Relaxed structures: Mn2FeSn3

In Mn2FeSn3, one Sn atom in 18 (site 1 of 2) was replaced by Al, Zn or Cd. All runs used one cell of 36 atoms, in which the atoms and the lattice relaxed.

Mn2FeSn3 (Cmmm), spin-polarized, relaxed in r2SCAN:
{"group": "Cmmm", "cell": {"a": 5.507, "b": 9.305, "c": 4.558}, "sites": [["Fe", "2a", 0, 0, 0], ["Mn", "4e", 0.25, 0.25, 0], ["Sn", "2b", 0, 0.5, 0], ["Sn", "4j", 0, 0.1649, 0.5]]}

Al substituting for Sn (site 1 of 2) in Mn2FeSn3 (Cmmm), 1 in 18, spin-polarized, relaxed in r2SCAN:
{"group": "Cmmm", "cell": {"a": 9.247, "b": 16.444, "c": 9.121}, "sites": [["Al", "2a", 0, 0, 0], ["Fe", "2b", 0, 0.5, 0], ["Fe", "2c", 0, 0.5, 0.5], ["Fe", "4i", 0, 0.1647, 0], ["Fe", "4j", 0, 0.1665, 0.5], ["Mn", "4e", 0.25, 0.25, 0], ["Mn", "4f", 0.25, 0.25, 0.5], ["Mn", "8p", 0.2433, 0.0817, 0], ["Mn", "8q", 0.2498, 0.0832, 0.5], ["Sn", "2d", 0, 0, 0.5], ["Sn", "4i", 0, 0.3347, 0], ["Sn", "4j", 0, 0.3333, 0.5], ["Sn", "8o", 0.1663, 0.5, 0.2491], ["Sn", "16r", 0.1645, 0.1661, 0.25]]}

Al substituting for Sn (site 1 of 2) in Mn2FeSn3 (Cmmm), 1 in 18, spin-polarized, relaxed in PBEsol:
{"group": "Cmmm", "cell": {"a": 9.047, "b": 15.839, "c": 8.789}, "sites": [["Al", "2a", 0, 0, 0], ["Fe", "2b", 0, 0.5, 0], ["Fe", "2c", 0, 0.5, 0.5], ["Fe", "4i", 0, 0.1645, 0], ["Fe", "4j", 0, 0.1667, 0.5], ["Mn", "4e", 0.25, 0.25, 0], ["Mn", "4f", 0.25, 0.25, 0.5], ["Mn", "8p", 0.2462, 0.0823, 0], ["Mn", "8q", 0.2497, 0.4167, 0.5], ["Sn", "2d", 0, 0, 0.5], ["Sn", "4i", 0, 0.3337, 0], ["Sn", "4j", 0, 0.3333, 0.5], ["Sn", "8o", 0.1678, 0.5, 0.2491], ["Sn", "16r", 0.166, 0.1661, 0.2493]]}

Al substituting for Sn (site 1 of 2) in Mn2FeSn3 (Cmmm), 1 in 18, spin-polarized, relaxed in HSE06:
{"group": "Cmmm", "cell": {"a": 9.385, "b": 17.127, "c": 9.417}, "sites": [["Al", "2a", 0, 0, 0], ["Fe", "2b", 0, 0.5, 0], ["Fe", "2c", 0, 0.5, 0.5], ["Fe", "4i", 0, 0.1652, 0], ["Fe", "4j", 0, 0.1667, 0.5], ["Mn", "4e", 0.25, 0.25, 0], ["Mn", "4f", 0.25, 0.25, 0.5], ["Mn", "8p", 0.2459, 0.0822, 0], ["Mn", "8q", 0.2498, 0.4166, 0.5], ["Sn", "2d", 0, 0, 0.5], ["Sn", "4i", 0, 0.334, 0], ["Sn", "4j", 0, 0.3333, 0.5], ["Sn", "8o", 0.1677, 0.5, 0.2491], ["Sn", "16r", 0.1653, 0.1658, 0.2492]]}

Zn substituting for Sn (site 1 of 2) in Mn2FeSn3 (Cmmm), 1 in 18, spin-polarized, relaxed in r2SCAN:
{"group": "Cmmm", "cell": {"a": 9.235, "b": 16.506, "c": 9.13}, "sites": [["Fe", "2b", 0, 0.5, 0], ["Fe", "2c", 0, 0.5, 0.5], ["Fe", "4i", 0, 0.1669, 0], ["Fe", "4j", 0, 0.1666, 0.5], ["Mn", "4e", 0.25, 0.25, 0], ["Mn", "4f", 0.25, 0.25, 0.5], ["Mn", "8p", 0.2435, 0.0821, 0], ["Mn", "8q", 0.2498, 0.0832, 0.5], ["Sn", "2d", 0, 0, 0.5], ["Sn", "4i", 0, 0.335, 0], ["Sn", "4j", 0, 0.3333, 0.5], ["Sn", "8o", 0.1668, 0.5, 0.2494], ["Sn", "16r", 0.1645, 0.1661, 0.2502], ["Zn", "2a", 0, 0, 0]]}

Zn substituting for Sn (site 1 of 2) in Mn2FeSn3 (Cmmm), 1 in 18, spin-polarized, relaxed in PBEsol:
{"group": "Cmmm", "cell": {"a": 9.058, "b": 15.861, "c": 8.787}, "sites": [["Fe", "2b", 0, 0.5, 0], ["Fe", "2c", 0, 0.5, 0.5], ["Fe", "4i", 0, 0.1656, 0], ["Fe", "4j", 0, 0.1667, 0.5], ["Mn", "4e", 0.25, 0.25, 0], ["Mn", "4f", 0.25, 0.25, 0.5], ["Mn", "8p", 0.2466, 0.0829, 0], ["Mn", "8q", 0.2498, 0.4166, 0.5], ["Sn", "2d", 0, 0, 0.5], ["Sn", "4i", 0, 0.3336, 0], ["Sn", "4j", 0, 0.3333, 0.5], ["Sn", "8o", 0.1679, 0.5, 0.2491], ["Sn", "16r", 0.1654, 0.166, 0.2493], ["Zn", "2a", 0, 0, 0]]}

Zn substituting for Sn (site 1 of 2) in Mn2FeSn3 (Cmmm), 1 in 18, spin-polarized, relaxed in HSE06:
{"group": "Cmmm", "cell": {"a": 9.376, "b": 17.171, "c": 9.402}, "sites": [["Fe", "2a", 0, 0, 0], ["Fe", "2d", 0, 0, 0.5], ["Fe", "4i", 0, 0.3329, 0], ["Fe", "4j", 0, 0.333, 0.5], ["Mn", "4e", 0.25, 0.25, 0], ["Mn", "4f", 0.25, 0.25, 0.5], ["Mn", "8p", 0.2445, 0.418, 0], ["Mn", "8q", 0.2497, 0.0834, 0.5], ["Sn", "2c", 0, 0.5, 0.5], ["Sn", "4i", 0, 0.1654, 0], ["Sn", "4j", 0, 0.1664, 0.5], ["Sn", "8o", 0.1679, 0, 0.2492], ["Sn", "16r", 0.1652, 0.3341, 0.2495], ["Zn", "2b", 0, 0.5, 0]]}

Cd substituting for Sn (site 1 of 2) in Mn2FeSn3 (Cmmm), 1 in 18, spin-polarized, relaxed in r2SCAN:
{"group": "Cmmm", "cell": {"a": 9.293, "b": 16.615, "c": 9.113}, "sites": [["Cd", "2a", 0, 0, 0], ["Fe", "2b", 0, 0.5, 0], ["Fe", "2c", 0, 0.5, 0.5], ["Fe", "4i", 0, 0.1688, 0], ["Fe", "4j", 0, 0.1666, 0.5], ["Mn", "4e", 0.25, 0.25, 0], ["Mn", "4f", 0.25, 0.25, 0.5], ["Mn", "8p", 0.2493, 0.4162, 0], ["Mn", "8q", 0.2495, 0.0832, 0.5], ["Sn", "2d", 0, 0, 0.5], ["Sn", "4i", 0, 0.3336, 0], ["Sn", "4j", 0, 0.3334, 0.5], ["Sn", "8o", 0.166, 0.5, 0.2496], ["Sn", "16r", 0.1645, 0.1661, 0.2496]]}

Cd substituting for Sn (site 1 of 2) in Mn2FeSn3 (Cmmm), 1 in 18, spin-polarized, relaxed in PBEsol:
{"group": "Cmmm", "cell": {"a": 9.105, "b": 15.927, "c": 8.77}, "sites": [["Cd", "2a", 0, 0, 0], ["Fe", "2b", 0, 0.5, 0], ["Fe", "2c", 0, 0.5, 0.5], ["Fe", "4i", 0, 0.1686, 0], ["Fe", "4j", 0, 0.1667, 0.5], ["Mn", "4e", 0.25, 0.25, 0], ["Mn", "4f", 0.25, 0.25, 0.5], ["Mn", "8p", 0.2475, 0.4155, 0], ["Mn", "8q", 0.25, 0.4166, 0.5], ["Sn", "2d", 0, 0, 0.5], ["Sn", "4i", 0, 0.3328, 0], ["Sn", "4j", 0, 0.3333, 0.5], ["Sn", "8o", 0.1674, 0.5, 0.2493], ["Sn", "16r", 0.1653, 0.1662, 0.249]]}

Cd substituting for Sn (site 1 of 2) in Mn2FeSn3 (Cmmm), 1 in 18, spin-polarized, relaxed in HSE06:
{"group": "Cmmm", "cell": {"a": 9.435, "b": 17.233, "c": 9.388}, "sites": [["Cd", "2a", 0, 0, 0], ["Fe", "2b", 0, 0.5, 0], ["Fe", "2c", 0, 0.5, 0.5], ["Fe", "4i", 0, 0.1685, 0], ["Fe", "4j", 0, 0.167, 0.5], ["Mn", "4e", 0.25, 0.25, 0], ["Mn", "4f", 0.25, 0.25, 0.5], ["Mn", "8p", 0.2493, 0.4165, 0], ["Mn", "8q", 0.2496, 0.4165, 0.5], ["Sn", "2d", 0, 0, 0.5], ["Sn", "4i", 0, 0.3334, 0], ["Sn", "4j", 0, 0.3336, 0.5], ["Sn", "8o", 0.1673, 0.5, 0.2494], ["Sn", "16r", 0.1649, 0.1659, 0.2495]]}
